Relaxed structures: GeSi3O8

A uniaxial stress strained GeSi3O8 along [010]. Positive strain is tensile. Indices refer to the conventional cell of the ordered crystal (C2). On the tetragonal axes of the simpler crystal in which Si and Ge aren't told apart, [010] is of the type <110>. The atoms and the rest of the lattice relaxed, so that the only stress is the imposed one.

GeSi3O8 (C2), -1.6% uniaxial strain along [010], relaxed in r2SCAN (VASP):
{"group": "C2", "cell": {"a": 7.074, "b": 6.938, "c": 6.924, "beta": 90.2}, "sites": [["Ge", "2b", 0, 0.1887, 0.5], ["O", "4c", 0.0485, 0.3224, 0.2938], ["O", "4c", 0.0643, 0.6839, 0.1823], ["O", "4c", 0.173, 0.9478, 0.931], ["O", "4c", 0.1934, 0.0444, 0.5562], ["Si", "2a", 0, 0.8136, 0], ["Si", "4c", 0.1894, 0.5005, 0.2467]]}

GeSi3O8 (C2), -1.6% uniaxial strain along [010], relaxed in PBEsol (GPAW):
{"group": "C2", "cell": {"a": 7.095, "b": 6.958, "c": 6.971, "beta": 90.24}, "sites": [["Ge", "2b", 0, 0.188, 0.5], ["O", "4c", 0.0457, 0.3204, 0.2904], ["O", "4c", 0.0614, 0.6859, 0.1856], ["O", "4c", 0.1748, 0.9512, 0.9342], ["O", "4c", 0.1952, 0.0407, 0.5532], ["Si", "2a", 0, 0.8146, 0], ["Si", "4c", 0.1887, 0.5005, 0.2469]]}

GeSi3O8 (C2), -0.8% uniaxial strain along [010], relaxed in r2SCAN (VASP):
{"group": "C2", "cell": {"a": 7.065, "b": 6.995, "c": 6.925, "beta": 90.21}, "sites": [["Ge", "2b", 0, 0.1902, 0.5], ["O", "4c", 0.0487, 0.324, 0.2947], ["O", "4c", 0.0655, 0.6826, 0.1814], ["O", "4c", 0.1722, 0.9457, 0.9299], ["O", "4c", 0.193, 0.0461, 0.5564], ["Si", "2a", 0, 0.8119, 0], ["Si", "4c", 0.19, 0.5005, 0.2469]]}

GeSi3O8 (C2), -0.8% uniaxial strain along [010], relaxed in PBEsol (GPAW):
{"group": "C2", "cell": {"a": 7.086, "b": 7.014, "c": 6.97, "beta": 90.26}, "sites": [["Ge", "2b", 0, 0.1896, 0.5], ["O", "4c", 0.0458, 0.3221, 0.2912], ["O", "4c", 0.0626, 0.6847, 0.1847], ["O", "4c", 0.1741, 0.9491, 0.9331], ["O", "4c", 0.1948, 0.0424, 0.5532], ["Si", "2a", 0, 0.813, 0], ["Si", "4c", 0.1892, 0.5004, 0.2471]]}

GeSi3O8 (C2), +0.8% uniaxial strain along [010], relaxed in r2SCAN (VASP):
{"group": "C2", "cell": {"a": 7.054, "b": 7.108, "c": 6.93, "beta": 90.24}, "sites": [["Ge", "2b", 0, 0.1934, 0.5], ["O", "4c", 0.0496, 0.3276, 0.2968], ["O", "4c", 0.0687, 0.6799, 0.1791], ["O", "4c", 0.1704, 0.9414, 0.9273], ["O", "4c", 0.1918, 0.0498, 0.5568], ["Si", "2a", 0, 0.8084, 0], ["Si", "4c", 0.1915, 0.5004, 0.2474]]}

GeSi3O8 (C2), +0.8% uniaxial strain along [010], relaxed in PBEsol (GPAW):
{"group": "C2", "cell": {"a": 7.073, "b": 7.128, "c": 6.973, "beta": 90.3}, "sites": [["Ge", "2b", 0, 0.1927, 0.5], ["O", "4c", 0.0465, 0.3255, 0.2931], ["O", "4c", 0.0655, 0.682, 0.1827], ["O", "4c", 0.1725, 0.9449, 0.9308], ["O", "4c", 0.1937, 0.046, 0.5535], ["Si", "2a", 0, 0.8096, 0], ["Si", "4c", 0.1905, 0.5004, 0.2476]]}

GeSi3O8 (C2), +1.6% uniaxial strain along [010], relaxed in r2SCAN (VASP):
{"group": "C2", "cell": {"a": 7.051, "b": 7.164, "c": 6.936, "beta": 90.27}, "sites": [["Ge", "2b", 0, 0.1953, 0.5], ["O", "4c", 0.0502, 0.3294, 0.2979], ["O", "4c", 0.0706, 0.6785, 0.1777], ["O", "4c", 0.1692, 0.9391, 0.9257], ["O", "4c", 0.191, 0.0517, 0.5571], ["Si", "2a", 0, 0.8065, 0], ["Si", "4c", 0.1925, 0.5004, 0.2476]]}

GeSi3O8 (C2), +1.6% uniaxial strain along [010], relaxed in PBEsol (GPAW):
{"group": "C2", "cell": {"a": 7.066, "b": 7.184, "c": 6.974, "beta": 90.32}, "sites": [["Ge", "2b", 0, 0.1942, 0.5], ["O", "4c", 0.0467, 0.3272, 0.294], ["O", "4c", 0.0669, 0.6808, 0.1816], ["O", "4c", 0.1716, 0.9428, 0.9296], ["O", "4c", 0.1932, 0.0477, 0.5536], ["Si", "2a", 0, 0.808, 0], ["Si", "4c", 0.1911, 0.5003, 0.2478]]}

GeSi3O8 (C2), +1.6% uniaxial strain along [010], other dimensions held, relaxed in r2SCAN (VASP):
{"group": "C2", "cell": {"a": 7.059, "b": 7.164, "c": 6.928, "beta": 90.22}, "sites": [["Ge", "2b", 0, 0.1952, 0.5], ["O", "4c", 0.0504, 0.3294, 0.2978], ["O", "4c", 0.0707, 0.6785, 0.1778], ["O", "4c", 0.1691, 0.9391, 0.9258], ["O", "4c", 0.1909, 0.0518, 0.557], ["Si", "2a", 0, 0.8065, 0], ["Si", "4c", 0.1926, 0.5004, 0.2477]]}

GeSi3O8 (C2), +1.6% uniaxial strain along [010], other dimensions held, relaxed in PBEsol (GPAW):
{"group": "C2", "cell": {"a": 7.079, "b": 7.184, "c": 6.971, "beta": 90.27}, "sites": [["Ge", "2b", 0, 0.1942, 0.5], ["O", "4c", 0.0472, 0.3273, 0.2941], ["O", "4c", 0.0673, 0.6806, 0.1815], ["O", "4c", 0.1713, 0.9426, 0.9294], ["O", "4c", 0.1929, 0.048, 0.5536], ["Si", "2a", 0, 0.8078, 0], ["Si", "4c", 0.1915, 0.5004, 0.2479]]}
